Triclinic C5H5NTe3 from first principles

This crystal was built from C5H5NO3 (P-1) by replacing O by Te.

Our DFT code relaxed the cell in r2SCAN+D3(BJ), with our DFT code's soft PAW datasets, plane waves to 500 eV, Gaussian smearing of 0.02 eV. That geometry also served for the hybrid HSE06+D3(BJ) (our DFT code).

Computing times, on virtual CPUs of a shared AMD EPYC server
Method | k-points | One run
r2SCAN+D3(BJ) (our DFT code) | 4×3×2 | 97 s on 1 CPU
r2SCAN+D3(BJ) (VASP) | 4×3×2 | not given
LAK (VASP) | 4×3×2 | not given
HISS (our DFT code) | 4×3×2 | 78 s on 4 CPUs
HSE06+D3(BJ) (our DFT code) | 4×3×2 | 74 s on 4 CPUs
One run is the wall time to compute the 28-atom cell from scratch, at fixed geometry with those k-points, plus any analysis of its bands, orbitals and charges, which differs between methods. Semilocal runs correct the energies, forces and stresses of HISS (our DFT code) and HSE06+D3(BJ) (our DFT code) for a coarse k-mesh, and a single run's time leaves them out.

An atom moved by 1.7 Å as the cell relaxed, so its bonds may not be those that it was built with. The cell's proportions changed by 88% as it relaxed. Spin-orbit coupling is left out of the properties listed below, though the crystal holds Te. The formation energy's elemental references include diamond-cubic C. The HSE06+D3(BJ) k-mesh is coarse, which can put its gap about 0.05 eV off.

Triclinic, P-1 (No. 2), with a = 4.431 Å, b = 7.211 Å, c = 13.602 Å, α = 98.4°, β = 96.5°, γ = 102.2°
H 2i (0.323, 0.854, 0.2787), 2i (0.054, 0.144, 0.9622), 2i (0.043, 0.007, 0.1580), 2i (0.346, 0.122, 0.8870), 2i (0.005, 0.303, 0.4958)
C 2i (0.205, 0.538, 0.2772), 2i (0.453, 0.534, 0.3535), 2i (0.173, 0.715, 0.2432), 2i (0.041, 0.294, 0.8381), 2i (0.101, 0.129, 0.8846)
N 2i (0.003, 0.373, 0.2329)
Te 2i (0.738, 0.419, 0.1115), 2i (0.588, 0.285, 0.3679), 2i (0.305, 0.212, 0.5514)

Band gap (eV): r2SCAN+D3(BJ) gives 0.40, HSE06+D3(BJ) gives 0.77
Formation energy (eV/atom): r2SCAN+D3(BJ) gives 0.291
Volume per atom (Å³): r2SCAN+D3(BJ) gives 14.84

In r2SCAN+D3(BJ) the gap is indirect; the valence edge is mainly Te p and C p; the conduction edge is mainly Te p. rVV10 in our DFT code disagrees on the band gap, giving 0.16 eV. The machine-learned potential SevenNet-0+D3(BJ) has no result, as it relaxes the crystal to another structure.

At 0 K, rVV10 in our DFT code finds no imaginary vibration at the zone centre. In r2SCAN+D3(BJ) it is unstable against its elements.